Relaxed structures: InGaSb2

Biaxial strain was applied to InGaSb2 in the (0001) plane. Positive strain is tensile. Indices refer to the conventional cell of the ordered crystal (R3m). On the cubic axes of the simpler crystal in which Ga and In aren't told apart, (0001) is of the type {111}. The atoms and the rest of the lattice relaxed, so that the only stress is the imposed one.

InGaSb2 (R3m), -2.4% biaxial strain in the (0001) plane, relaxed in PBE (VASP):
{"group": "R3m", "cell": {"a": 4.437, "c": 22.583}, "sites": [["Ga", "3a", 0, 0, 0.9995], ["In", "3a", 0, 0, 0.4983], ["Sb", "3a", 0, 0, 0.3716], ["Sb", "3a", 0, 0, 0.8806]]}

InGaSb2 (R3m), -1.2% biaxial strain in the (0001) plane, relaxed in PBE (VASP):
{"group": "R3m", "cell": {"a": 4.492, "c": 22.442}, "sites": [["Ga", "3a", 0, 0, 0.9998], ["In", "3a", 0, 0, 0.4989], ["Sb", "3a", 0, 0, 0.3713], ["Sb", "3a", 0, 0, 0.88]]}

InGaSb2 (R3m), +1.2% biaxial strain in the (0001) plane, relaxed in PBE (VASP):
{"group": "R3m", "cell": {"a": 4.601, "c": 22.158}, "sites": [["Ga", "3a", 0, 0, 0.9994], ["In", "3a", 0, 0, 0.5], ["Sb", "3a", 0, 0, 0.1211], ["Sb", "3a", 0, 0, 0.6295]]}

InGaSb2 (R3m), +2.4% biaxial strain in the (0001) plane, relaxed in PBE (VASP):
{"group": "R3m", "cell": {"a": 4.655, "c": 22.027}, "sites": [["Ga", "3a", 0, 0, 0.0009], ["In", "3a", 0, 0, 0.5005], ["Sb", "3a", 0, 0, 0.3701], ["Sb", "3a", 0, 0, 0.8784]]}

InGaSb2 (R3m), +2.4% biaxial strain in the (0001) plane, other dimensions held, relaxed in PBE (VASP):
{"group": "R3m", "cell": {"a": 4.655, "c": 22.306}, "sites": [["Ga", "3a", 0, 0, 0.0005], ["In", "3a", 0, 0, 0.5003], ["Sb", "3a", 0, 0, 0.3705], ["Sb", "3a", 0, 0, 0.8787]]}
